VMn3O6 (Cmmm)

The starting structure is that of Pt3NiO6 (Cmmm), with Ni replaced by V, and Pt replaced by Mn.

Method
VASP relaxed the atoms and the lattice in PBE+U, with PBE PAW potentials (O, V_pv, Mn_pv), a 520 eV cutoff, Gaussian smearing of 0.05 eV, U = 3.25 eV on V d, U = 3.9 eV on Mn d and 4×4×7 k-points along the computed cell's own vectors. r2SCAN was run once at that geometry, with no U, from the same starting spins. The spins are collinear and spin–orbit coupling is left out, so no moment has an orbital part. An atom's moment is the part within a sphere round it, so the atoms' moments needn't add up to the cell's. In a test, such moments on V to Ni lay typically 0.2 to 0.4 μB from measured ordered moments. In a test, a search of spin orders like the one below ended with antiparallel spins for three in four known antiferromagnets, and with parallel ones for seven in eight ferromagnets.

Computing times, on virtual CPUs of a shared Intel Xeon server
Method | k-points | Work | Runs | Total CPU time
PBE+U (VASP) | 4×4×7 | 1 cell of 10 atoms, relaxed | 8 | 2.8 h
r2SCAN (VASP) | 4×4×7 | 1 cell of 10 atoms, fixed geometry | 1 | 12 min
A total includes any relaxation, mostly from another method's geometry, and further runs for band edges, spin states, other properties or references, whose cells and meshes can differ.

A machine-learned potential finds that the relaxed structure, once disturbed, distorts and gains about 18 meV per atom or more. In a metal, r2SCAN tends to overstate moments. The PBE+U formation energy is against the pure elements, each relaxed by the same method but with no U on V or Mn. It includes the fitted corrections of Wang et al. (2021) that the Materials Project uses: −0.687 eV for each O, −1.700 eV for each V and −1.668 eV for each Mn. In a test on known compounds, such values lay typically 0.05 eV per atom from measured enthalpies, and over 0.18 in one case of ten. It doesn't show whether the crystal is stable against other compounds.

Results
Net spin moment of the 10-atom cell: PBE+U gives 13.99 μB, r2SCAN gives 13.14 μB
Formation energy: PBE+U gives −2.001 eV/atom
Volume: PBE+U gives 11.11 Å³ per atom

In PBE+U the state given has parallel spins, and no gap or one of under 0.1 eV. Its spins started with sizes of 3 μB on V and 5 μB on Mn. The crystal was first relaxed from a start with parallel spins, and two other patterns of signs were then tried at that geometry. The first state is the one given. The nearest other had antiparallel spins that don't cancel, with a net moment of 2.00 μB for this cell, and lay 60 meV per atom of Mn or V above it. An order that wasn't tried may lie lower. The relaxation kept the symmetry of the atoms and their starting spins. Any distortions of under 0.02 Å were then averaged out. r2SCAN reached another spin state than PBE+U did.

Structure
The crystal is orthorhombic (Cmmm). Its 10-atom cell in extended XYZ format, in Å:
10
Lattice="3.4793 -4.9923 0 3.4793 4.9923 0 0 0 3.1979" pbc="T T T"
O 3.479 -3.631 1.599
O 3.479 3.631 1.599
O 4.874 -1.263 0
O 2.085 1.263 0
O 2.085 -1.263 0
O 4.874 1.263 0
V 0 0 0
Mn 3.479 0 0
Mn 1.74 2.496 1.599
Mn 1.74 -2.496 1.599

Spin moments in μB, in the same order of atoms:
PBE+U: −0.13 −0.13 −0.11 −0.11 −0.11 −0.11 2.02 3.90 4.11 4.11
r2SCAN: −0.08 −0.08 −0.06 −0.06 −0.06 −0.06 1.94 3.41 3.85 3.85